Relaxed structures: Sc3In2N5

Films of Sc3In2N5 with (010) faces were cut to different thicknesses. Each has the bulk's composition, and bare surfaces. The in-plane lattice was held at the bulk's, and all atoms relaxed.

Sc3In2N5 (Immm), relaxed in r2SCAN (VASP):
{"group": "Immm", "cell": {"a": 3.246, "b": 4.579, "c": 16.097}, "sites": [["In", "4i", 0, 0, 0.1983], ["N", "2d", 0, 0.5, 0], ["N", "4j", 0, 0.5, 0.1974], ["N", "4j", 0, 0.5, 0.4046], ["Sc", "2a", 0, 0, 0], ["Sc", "4i", 0, 0, 0.4008]]}

The (010) surface of Sc3In2N5 (Immm), 4.5 Å film, relaxed in r2SCAN (VASP):
20
Lattice="16.0971 0 0 0 3.2462 0 0 0 15.272" pbc="T T F"
N 3.181 0 6.444
N 12.916 0 6.444
N 6.475 0 6.52
N 9.622 0 6.52
In 4.813 1.623 6.487
Sc 8.049 1.623 6.517
In 11.284 1.623 6.487
Sc 1.626 1.623 6.6
Sc 14.471 1.623 6.6
N 0 0 6.65
N 8.049 1.623 8.622
Sc 6.423 0 8.672
Sc 9.675 0 8.672
Sc 0 0 8.755
In 3.236 0 8.785
In 12.861 0 8.785
N 1.573 1.623 8.752
N 4.867 1.623 8.828
N 11.23 1.623 8.828
N 14.524 1.623 8.752

The (010) surface of Sc3In2N5 (Immm), 4.5 Å film, relaxed in PBEsol (VASP):
20
Lattice="15.9958 0 0 0 3.2291 0 0 0 15.272" pbc="T T F"
N 3.151 0 6.445
N 12.845 0 6.445
N 6.444 0 6.518
N 9.552 0 6.518
In 4.784 1.615 6.495
Sc 7.998 1.615 6.512
In 11.212 1.615 6.495
Sc 1.614 1.615 6.618
Sc 14.382 1.615 6.618
N 0 0 6.67
N 7.998 1.615 8.602
Sc 6.384 0 8.654
Sc 9.611 0 8.654
Sc 0 0 8.76
In 3.214 0 8.777
In 12.782 0 8.777
N 1.554 1.615 8.754
N 4.847 1.615 8.827
N 11.149 1.615 8.827
N 14.441 1.615 8.754

The (010) surface of Sc3In2N5 (Immm), 6.8 Å film, relaxed in r2SCAN (VASP):
30
Lattice="16.0971 0 0 0 3.2462 0 0 0 17.5441" pbc="T T F"
N 3.184 0 6.453
N 6.499 0 6.509
N 9.598 0 6.509
N 12.913 0 6.453
In 4.851 1.623 6.458
In 11.246 1.623 6.458
N 0 0 6.572
Sc 1.608 1.623 6.577
Sc 8.049 1.623 6.561
Sc 14.489 1.623 6.577
Sc 0 0 8.772
In 3.242 0 8.772
Sc 6.403 0 8.772
Sc 9.694 0 8.772
In 12.856 0 8.772
N 1.549 1.623 8.772
N 4.876 1.623 8.772
N 8.049 1.623 8.772
N 11.221 1.623 8.772
N 14.548 1.623 8.772
N 0 0 10.972
N 6.499 0 11.035
N 9.598 0 11.035
Sc 1.608 1.623 10.967
Sc 8.049 1.623 10.983
Sc 14.489 1.623 10.967
N 3.184 0 11.091
N 12.913 0 11.091
In 4.851 1.623 11.086
In 11.246 1.623 11.086

The (010) surface of Sc3In2N5 (Immm), 9.1 Å film, relaxed in r2SCAN (VASP):
40
Lattice="16.0971 0 0 0 3.2462 0 0 0 19.8161" pbc="T T F"
N 3.19 0 6.44
N 12.907 0 6.44
In 4.841 1.623 6.45
In 11.256 1.623 6.45
N 6.493 0 6.512
N 9.605 0 6.512
Sc 8.049 1.623 6.546
N 0 0 6.572
Sc 1.591 1.623 6.575
Sc 14.506 1.623 6.575
In 3.215 0 8.742
Sc 6.415 0 8.75
Sc 9.682 0 8.75
In 12.882 0 8.742
N 1.537 1.623 8.749
N 8.049 1.623 8.726
N 14.56 1.623 8.749
Sc 0 0 8.793
N 4.877 1.623 8.783
N 11.22 1.623 8.783
N 3.172 0 11.034
N 12.925 0 11.034
Sc 8.049 1.623 11.023
N 0 0 11.09
N 6.511 0 11.067
N 9.586 0 11.067
Sc 1.634 1.623 11.066
In 4.833 1.623 11.074
In 11.264 1.623 11.074
Sc 14.463 1.623 11.066
Sc 6.458 0 13.241
Sc 9.639 0 13.241
N 8.049 1.623 13.244
Sc 0 0 13.27
N 1.556 1.623 13.304
N 14.541 1.623 13.304
In 3.208 0 13.366
In 12.89 0 13.366
N 4.858 1.623 13.376
N 11.239 1.623 13.376
